Relaxed structures: InAlN2

In InAlN2, one Al atom in 9 (site 1 of 3) was replaced by Zn or Pb. All runs used one cell of 36 atoms, in which the atoms and the lattice relaxed.

InAlN2 (Cm), relaxed in PBE (VASP):
{"group": "Cm", "cell": {"a": 12.292, "b": 3.334, "c": 7.984, "beta": 105.12}, "sites": [["Al", "2a", 0.0613, 0.5, 0.1141], ["Al", "2a", 0.2186, 0, 0.4335], ["Al", "2a", 0.2757, 0, 0.066], ["In", "2a", 0.115, 0.5, 0.7245], ["In", "2a", 0.3843, 0.5, 0.7874], ["In", "2a", 0.4412, 0.5, 0.3761], ["N", "2a", 0.1055, 0, 0.5546], ["N", "2a", 0.1526, 0, 0.1846], ["N", "2a", 0.2618, 0.5, 0.9413], ["N", "2a", 0.3021, 0.5, 0.5025], ["N", "2a", 0.4288, 0, 0.2042], ["N", "2a", 0.4931, 0, 0.8712]]}

Zn substituting for Al (site 1 of 3) in InAlN2 (Cm), 1 in 9, spin-polarized, relaxed in PBE (VASP):
36
Lattice="-6.1845 -5.019 0.0325 6.1845 -5.019 -0.0325 -2.0797 0 7.7129" pbc="T T T"
Zn 3.232 -6.692 0.496
Al -2.914 -5.034 0.522
Al 3.27 -3.331 0.489
Al 0.503 -8.357 0.891
Al 0.503 -5.027 0.891
Al 0.573 -1.673 0.872
N -4.667 -5.012 1.44
N 1.517 -3.354 1.407
N 1.356 -6.692 1.465
N -1.322 -8.369 1.592
N -1.322 -5.015 1.592
N -1.187 -1.673 1.621
In -1.502 -6.692 2.915
In 4.656 -5.025 2.864
In -1.528 -3.34 2.896
Al 1.778 -6.692 3.329
Al 1.805 -3.348 3.322
Al -4.379 -5.017 3.355
N 2.689 -5.025 3.847
N -3.493 -6.692 3.89
N -3.495 -3.34 3.879
N 0.145 -6.692 4.302
N -6.033 -5.016 4.29
N 0.151 -3.349 4.258
In -0.088 -8.372 5.593
In -0.088 -5.012 5.593
In -0.07 -1.673 5.571
In 3.125 -5.021 6.046
In -3.065 -6.692 6.09
In -3.059 -3.344 6.078
N -1.891 -8.363 6.724
N -1.891 -5.021 6.724
N -1.879 -1.673 6.709
N 1.313 -4.915 7.186
N -4.872 -3.45 7.219
N -4.9 -6.692 7.273

Pb substituting for Al (site 1 of 3) in InAlN2 (Cm), 1 in 9, relaxed in PBE (VASP):
36
Lattice="-6.237 -5.0625 0.0263 6.237 -5.0625 -0.0263 -2.0893 0 7.7908" pbc="T T T"
Pb 3.287 -6.75 0.487
Al -2.94 -5.111 0.527
Al 3.297 -3.327 0.501
Al 0.427 -8.466 0.91
Al 0.427 -5.034 0.91
Al 0.617 -1.687 0.876
N -4.702 -5.043 1.445
N 1.535 -3.395 1.419
N -1.371 -8.461 1.625
N 1.202 -6.75 1.565
N -1.371 -5.039 1.625
N -1.076 -1.687 1.755
In -1.507 -6.75 2.94
In 4.726 -5.055 2.954
In -1.511 -3.382 2.98
Al 1.758 -6.75 3.421
Al -4.416 -5.064 3.384
Al 1.821 -3.373 3.357
N -3.516 -6.75 3.922
N 2.71 -5.078 3.866
N -3.527 -3.36 3.892
N -6.064 -5.07 4.34
N 0.173 -3.367 4.313
N 0.126 -6.75 4.372
In -0.1 -8.466 5.619
In -0.1 -5.034 5.619
In -0.049 -1.687 5.637
In 3.219 -5.037 6.052
In -3.018 -3.4 6.078
In -3.085 -6.75 6.155
N -1.886 -8.42 6.805
N -1.886 -5.08 6.805
N -1.899 -1.687 6.782
N 1.374 -4.811 7.134
N -4.862 -3.627 7.16
N -4.934 -6.75 7.353
